Relaxed structures: TaNb8

The outermost plane of Nb on both faces of a (100) film of TaNb8 was replaced by V, Cr or Hf. The film has 18 atoms in its cell. They relaxed, at the in-plane lattice that an earlier step gave it.

A (100) film of TaNb8, about 10 Å thick, relaxed in PBEsol:
18
Lattice="9.8207 0 0 0 3.2704 0 0 0 21.1983" pbc="T T F"
Nb 0 0 6.686
Nb 3.28 0 6.66
Nb 6.54 0 6.66
Nb 1.644 1.635 8.127
Ta 4.91 1.635 8.141
Nb 8.177 1.635 8.127
Nb 0 0 9.739
Nb 3.267 0 9.743
Nb 6.554 0 9.743
Nb 1.644 1.635 11.456
Nb 4.91 1.635 11.459
Nb 8.177 1.635 11.456
Ta 0 0 13.058
Nb 3.267 0 13.072
Nb 6.554 0 13.072
Nb 1.63 1.635 14.538
Nb 4.91 1.635 14.512
Nb 8.191 1.635 14.538

A (100) film of TaNb8, about 10 Å thick, relaxed in r2SCAN:
18
Lattice="9.8207 0 0 0 3.2704 0 0 0 21.1983" pbc="T T F"
Nb 0 0 6.614
Nb 3.289 0 6.588
Nb 6.532 0 6.588
Nb 1.645 1.635 8.083
Ta 4.91 1.635 8.104
Nb 8.176 1.635 8.083
Nb 0 0 9.721
Nb 3.266 0 9.729
Nb 6.555 0 9.729
Nb 1.645 1.635 11.469
Nb 4.91 1.635 11.478
Nb 8.176 1.635 11.469
Ta 0 0 13.094
Nb 3.265 0 13.116
Nb 6.555 0 13.116
Nb 1.622 1.635 14.61
Nb 4.91 1.635 14.584
Nb 8.199 1.635 14.61

A (100) film of TaNb8, about 10 Å thick, with V for the outermost Nb, relaxed in PBEsol:
18
Lattice="9.8207 0 0 0 3.2704 0 0 0 20.8762" pbc="T T F"
V 0 0 6.711
V 3.267 0 6.692
V 6.554 0 6.692
Nb 1.642 1.635 7.962
Ta 4.91 1.635 7.963
Nb 8.179 1.635 7.962
Nb 0 0 9.609
Nb 3.269 0 9.603
Nb 6.551 0 9.603
Nb 1.641 1.635 11.273
Nb 4.91 1.635 11.267
Nb 8.18 1.635 11.273
Ta 0 0 12.913
Nb 3.269 0 12.914
Nb 6.552 0 12.914
V 1.643 1.635 14.184
V 4.91 1.635 14.165
V 8.177 1.635 14.184

A (100) film of TaNb8, about 10 Å thick, with V for the outermost Nb, relaxed in r2SCAN:
18
Lattice="9.8207 0 0 0 3.2704 0 0 0 20.8762" pbc="T T F"
V 0 0 6.647
V 3.269 0 6.63
V 6.552 0 6.63
Nb 1.642 1.635 7.911
Ta 4.91 1.635 7.914
Nb 8.178 1.635 7.911
Nb 0 0 9.59
Nb 3.269 0 9.584
Nb 6.552 0 9.584
Nb 1.642 1.635 11.292
Nb 4.91 1.635 11.287
Nb 8.179 1.635 11.292
Ta 0 0 12.962
Nb 3.268 0 12.965
Nb 6.553 0 12.965
V 1.642 1.635 14.246
V 4.91 1.635 14.229
V 8.179 1.635 14.246

A (100) film of TaNb8, about 10 Å thick, with Cr for the outermost Nb, spin-polarized, relaxed in PBEsol:
18
Lattice="9.8207 0 0 0 3.2704 0 0 0 20.8762" pbc="T T F"
Cr 0 0 6.719
Cr 3.271 0 6.724
Cr 6.549 0 6.724
Nb 1.65 1.635 7.977
Ta 4.91 1.635 7.986
Nb 8.171 1.635 7.977
Nb 0 0 9.646
Nb 3.274 0 9.656
Nb 6.547 0 9.656
Nb 1.637 1.635 11.22
Nb 4.91 1.635 11.231
Nb 8.184 1.635 11.22
Ta 0 0 12.89
Nb 3.26 0 12.899
Nb 6.56 0 12.899
Cr 1.639 1.635 14.153
Cr 4.91 1.635 14.157
Cr 8.182 1.635 14.153

A (100) film of TaNb8, about 10 Å thick, with Cr for the outermost Nb, spin-polarized, relaxed in r2SCAN (doubtful):
18
Lattice="9.8207 0 0 0 3.2704 0 0 0 20.8762" pbc="T T F"
Cr 0 0 6.522
Cr 3.279 0 6.488
Cr 6.541 0 6.488
Nb 1.658 1.635 7.978
Ta 4.91 1.635 7.972
Nb 8.162 1.635 7.978
Nb 0 0 9.641
Nb 3.276 0 9.63
Nb 6.545 0 9.63
Nb 1.634 1.635 11.246
Nb 4.91 1.635 11.236
Nb 8.186 1.635 11.246
Ta 0 0 12.905
Nb 3.252 0 12.898
Nb 6.569 0 12.898
Cr 1.631 1.635 14.388
Cr 4.91 1.635 14.354
Cr 8.19 1.635 14.388

A (100) film of TaNb8, about 10 Å thick, with Hf for the outermost Nb, relaxed in PBEsol:
18
Lattice="9.8207 0 0 0 3.2704 0 0 0 20.8762" pbc="T T F"
Hf 0 0 6.346
Hf 3.274 0 6.313
Hf 6.547 0 6.313
Nb 1.65 1.635 7.986
Ta 4.91 1.635 7.992
Nb 8.171 1.635 7.986
Nb 0 0 9.597
Nb 3.266 0 9.595
Nb 6.555 0 9.595
Nb 1.644 1.635 11.282
Nb 4.91 1.635 11.279
Nb 8.176 1.635 11.282
Ta 0 0 12.884
Nb 3.261 0 12.89
Nb 6.56 0 12.89
Hf 4.91 1.635 14.53
Hf 1.636 1.635 14.563
Hf 8.184 1.635 14.563

A (100) film of TaNb8, about 10 Å thick, with Hf for the outermost Nb, relaxed in r2SCAN:
18
Lattice="9.8207 0 0 0 3.2704 0 0 0 20.8762" pbc="T T F"
Hf 3.275 0 6.238
Hf 6.545 0 6.238
Hf 0 0 6.276
Nb 1.653 1.635 7.945
Ta 4.91 1.635 7.948
Nb 8.167 1.635 7.945
Nb 0 0 9.587
Nb 3.267 0 9.583
Nb 6.554 0 9.583
Nb 1.643 1.635 11.293
Nb 4.91 1.635 11.289
Nb 8.178 1.635 11.293
Ta 0 0 12.928
Nb 3.257 0 12.931
Nb 6.564 0 12.931
Hf 1.635 1.635 14.638
Hf 4.91 1.635 14.601
Hf 8.186 1.635 14.638
